Relaxed structures: Cu4Zn3

The amount of Al in Cu4Zn3 was varied, by putting it in place of one Zn atom in cells of 28 and 14 atoms. In each cell the atoms and the lattice relaxed.

Cu4Zn3 (R-3), relaxed in r2SCAN+rVV10 (our DFT code):
{"group": "R-3", "cell": {"a": 10.82, "c": 5.026}, "sites": [["Cu", "3a", 0, 0, 0], ["Cu", "3b", 0, 0, 0.5], ["Cu", "18f", 0.0471, 0.8098, 0.1655], ["Zn", "18f", 0.0468, 0.8103, 0.6679]]}

Cu4Zn3 (R-3), relaxed in LDA (SIESTA):
{"group": "R-3", "cell": {"a": 10.672, "c": 4.952}, "sites": [["Cu", "3a", 0, 0, 0], ["Cu", "3b", 0, 0, 0.5], ["Cu", "18f", 0.0468, 0.8105, 0.1643], ["Zn", "18f", 0.0468, 0.8094, 0.6659]]}

Al substituting for Zn in Cu4Zn3 (R-3), 8.33% Al, relaxed in r2SCAN (our DFT code):
28
Lattice="-0.0102 6.3025 3.3467 5.4485 3.1509 -3.3623 -5.4404 3.1579 -3.3427" pbc="T T T"
Cu -0.007 6.3 -4.17
Zn 1.55 4.504 -3.352
Zn 0.768 8.536 -3.356
Cu -5.411 3.159 -3.319
Zn -2.329 5.869 -3.343
Cu 3.133 2.705 -2.527
Cu -0.783 4.07 -2.513
Cu -4.676 5.419 -2.52
Cu 2.318 6.745 -2.521
Cu -1.552 8.108 -2.505
Cu 1.555 10.787 -2.533
Zn 0.784 2.243 -1.68
Al -3.142 3.591 -1.692
Zn 3.901 4.945 -1.686
Cu -0.01 6.307 -1.662
Zn -3.904 7.67 -1.671
Zn 3.128 9.01 -1.677
Zn -0.772 10.375 -1.692
Cu 1.542 4.509 -0.852
Cu 0.779 8.547 -0.856
Cu -3.109 9.905 -0.851
Cu -1.538 1.798 -0.825
Cu -2.345 5.861 -0.842
Cu 4.665 7.217 -0.848
Zn -0.79 4.082 -0.012
Zn 2.316 6.747 -0.024
Zn -1.54 8.097 -0.005
Cu 0 6.307 0.851

Al substituting for Zn in Cu4Zn3 (R-3), 8.33% Al, relaxed in PBEsol (our DFT code):
28
Lattice="-0.0134 6.2821 3.3331 5.4276 3.1419 -3.3563 -5.4158 3.1506 -3.3292" pbc="T T T"
Cu -0.007 6.281 -4.156
Cu -5.384 3.15 -3.304
Zn 1.546 4.49 -3.342
Zn -2.319 5.855 -3.332
Zn 0.763 8.509 -3.348
Cu 3.122 2.695 -2.521
Cu -0.78 4.059 -2.507
Cu -4.658 5.409 -2.511
Cu 2.309 6.725 -2.519
Cu -1.547 8.087 -2.5
Cu 1.551 10.75 -2.53
Zn 0.782 2.238 -1.675
Al -3.132 3.58 -1.689
Zn 3.885 4.929 -1.686
Cu -0.012 6.289 -1.657
Zn -3.888 7.649 -1.664
Zn 3.118 8.982 -1.677
Zn -0.767 10.344 -1.691
Cu 1.535 4.496 -0.85
Cu 4.645 7.194 -0.852
Cu 0.777 8.522 -0.857
Cu -3.093 9.877 -0.854
Cu -1.53 1.793 -0.822
Cu -2.339 5.845 -0.84
Zn -0.788 4.073 -0.014
Zn 2.305 6.726 -0.031
Zn -1.532 8.071 -0.008
Cu 0.001 6.289 0.847

Al substituting for Zn in Cu4Zn3 (R-3), 8.33% Al, relaxed in r2SCAN+rVV10 (our DFT code):
28
Lattice="-0.0241 6.2825 3.3328 5.4204 3.1371 -3.3641 -5.4018 3.1542 -3.318" pbc="T T T"
Cu -0.005 6.279 -4.155
Cu -5.372 3.153 -3.295
Zn 1.547 4.49 -3.344
Zn -2.314 5.853 -3.325
Zn 0.762 8.508 -3.348
Cu 3.118 2.693 -2.524
Cu -0.774 4.06 -2.503
Cu -4.65 5.409 -2.501
Cu 2.305 6.724 -2.52
Cu -1.546 8.085 -2.494
Cu 1.543 10.75 -2.531
Zn 0.782 2.238 -1.676
Al -3.123 3.583 -1.681
Zn 3.875 4.926 -1.69
Cu -0.012 6.289 -1.657
Zn -3.883 7.65 -1.657
Zn 3.107 8.979 -1.679
Zn -0.772 10.342 -1.687
Cu 1.53 4.494 -0.853
Cu 4.633 7.189 -0.858
Cu 0.769 8.522 -0.857
Cu -1.526 1.795 -0.818
Cu -2.335 5.848 -0.833
Cu -3.097 9.879 -0.846
Zn -0.789 4.072 -0.011
Zn 2.296 6.725 -0.033
Zn -1.538 8.076 -0.003
Cu -0.007 6.29 0.846

Al substituting for Zn in Cu4Zn3 (R-3), 8.33% Al, relaxed in HSE06 (our DFT code):
28
Lattice="-0.0018 6.3929 3.3893 5.5321 3.2038 -3.4059 -5.5259 3.2023 -3.3974" pbc="T T T"
Cu 0.007 6.406 -4.246
Cu -5.511 3.21 -3.385
Zn 1.563 4.577 -3.396
Zn -2.35 5.956 -3.401
Zn 0.789 8.676 -3.403
Cu 3.173 2.751 -2.564
Cu -4.732 5.484 -2.559
Cu 2.362 6.852 -2.562
Cu 1.579 10.972 -2.57
Cu -0.803 4.121 -2.544
Cu -1.567 8.227 -2.55
Zn 0.79 2.269 -1.7
Al -3.185 3.646 -1.716
Zn 3.967 5.023 -1.713
Cu -0.001 6.397 -1.699
Zn -3.956 7.778 -1.702
Zn 3.176 9.15 -1.706
Zn -0.783 10.532 -1.718
Cu 1.573 4.572 -0.864
Cu -2.368 5.933 -0.865
Cu 4.742 7.33 -0.855
Cu 0.792 8.673 -0.87
Cu -3.156 10.047 -0.857
Cu -1.577 1.83 -0.844
Zn -0.788 4.13 -0.009
Zn 2.356 6.847 -0.021
Zn -1.561 8.206 -0.017
Cu 0.002 6.393 0.849

Al substituting for Zn in Cu4Zn3 (R-3), 8.33% Al, relaxed in LDA (SIESTA):
28
Lattice="-0.0071 6.1861 3.286 5.3495 3.0962 -3.3034 -5.3406 3.0993 -3.2862" pbc="T T T"
Cu -0.002 6.191 -4.104
Cu -5.325 3.101 -3.275
Zn 1.519 4.408 -3.293
Zn -2.287 5.771 -3.302
Zn 0.757 8.398 -3.298
Cu 3.081 2.658 -2.489
Cu -0.769 3.999 -2.461
Cu -4.587 5.309 -2.479
Cu 2.27 6.622 -2.476
Cu -1.516 7.958 -2.464
Cu 1.524 10.603 -2.493
Zn 0.771 2.209 -1.653
Al -3.076 3.524 -1.658
Zn 3.828 4.865 -1.655
Zn 3.064 8.846 -1.663
Zn -0.758 10.18 -1.652
Cu -0.009 6.192 -1.641
Zn -3.823 7.519 -1.647
Cu -1.51 1.759 -0.812
Cu 1.511 4.435 -0.839
Cu -2.289 5.75 -0.837
Cu 4.584 7.095 -0.826
Cu 0.767 8.381 -0.843
Cu -3.057 9.721 -0.834
Zn -0.767 3.997 0.004
Zn 2.286 6.625 -0.017
Zn -1.507 7.945 -0.01
Cu 0.005 6.19 0.829

Al substituting for Zn in Cu4Zn3 (R-3), 16.7% Al, relaxed in r2SCAN (our DFT code):
14
Lattice="-0.0395 -0.0133 5.0609 5.3895 3.1468 1.6358 -5.4253 3.1631 1.7214" pbc="T T T"
Zn -1.547 1.798 1.693
Cu -5.405 3.166 1.757
Cu 3.072 2.699 2.496
Cu -0.798 4.075 2.526
Zn 0.739 2.231 3.358
Al -3.149 3.595 3.36
Cu -1.569 1.792 4.236
Cu 5.363 3.137 4.199
Cu 1.503 4.484 4.182
Zn 3.054 2.693 5.044
Zn -0.82 4.073 5.041
Cu 0.714 2.249 5.877
Cu -3.145 3.594 5.902
Zn 1.48 4.498 6.725

Al substituting for Zn in Cu4Zn3 (R-3), 16.7% Al, relaxed in PBEsol (our DFT code):
14
Lattice="-0.0517 -0.0318 5.0442 5.3569 3.1465 1.6057 -5.3927 3.1489 1.7175" pbc="T T T"
Zn -1.537 1.788 1.683
Cu -5.372 3.151 1.756
Cu 3.049 2.691 2.474
Cu -0.794 4.064 2.504
Zn 0.727 2.22 3.335
Al -3.139 3.577 3.338
Cu 1.492 4.464 4.149
Cu -1.567 1.776 4.218
Cu 5.324 3.126 4.166
Zn 3.028 2.679 5.013
Zn -0.821 4.054 5.011
Cu 0.697 2.232 5.845
Cu -3.134 3.568 5.871
Zn 1.461 4.472 6.686

Al substituting for Zn in Cu4Zn3 (R-3), 16.7% Al, relaxed in r2SCAN+rVV10 (our DFT code):
14
Lattice="-0.0381 -0.0106 5.0409 5.3698 3.1316 1.6323 -5.4065 3.1511 1.715" pbc="T T T"
Zn -1.541 1.792 1.688
Cu -5.387 3.153 1.75
Cu 3.06 2.689 2.49
Cu -0.793 4.058 2.517
Zn 0.736 2.222 3.345
Al -3.138 3.581 3.349
Cu -1.562 1.786 4.22
Cu 5.342 3.122 4.186
Cu 1.497 4.463 4.166
Zn 3.043 2.683 5.028
Zn -0.817 4.057 5.022
Cu 0.712 2.243 5.854
Cu -3.133 3.582 5.881
Zn 1.476 4.48 6.7

Al substituting for Zn in Cu4Zn3 (R-3), 16.7% Al, relaxed in HSE06 (our DFT code):
14
Lattice="-0.0343 -0.0096 5.1362 5.4737 3.1892 1.6688 -5.5052 3.2043 1.7432" pbc="T T T"
Zn -1.571 1.816 1.708
Cu -5.49 3.212 1.764
Cu 3.121 2.723 2.529
Cu -0.817 4.121 2.578
Zn 0.755 2.268 3.422
Al -3.19 3.645 3.412
Cu -1.6 1.826 4.289
Cu -5.516 3.202 4.328
Cu 1.53 4.56 4.259
Zn 3.115 2.734 5.115
Zn -0.822 4.122 5.131
Cu 0.743 2.273 5.978
Cu -3.186 3.645 5.992
Zn 1.504 4.559 6.841

Al substituting for Zn in Cu4Zn3 (R-3), 16.7% Al, relaxed in LDA (SIESTA):
14
Lattice="-0.0313 -0.0062 4.9715 5.3065 3.0888 1.6193 -5.3371 3.1056 1.6872" pbc="T T T"
Zn -1.516 1.763 1.658
Cu -5.329 3.108 1.71
Cu 3.034 2.646 2.45
Cu -0.786 4.006 2.496
Zn 0.73 2.21 3.307
Al -3.088 3.531 3.306
Cu 1.481 4.416 4.12
Cu -1.538 1.762 4.16
Cu -5.351 3.101 4.202
Zn 3.01 2.658 4.941
Zn -0.793 3.996 4.978
Cu 0.715 2.204 5.777
Cu -3.094 3.531 5.8
Zn 1.465 4.403 6.623
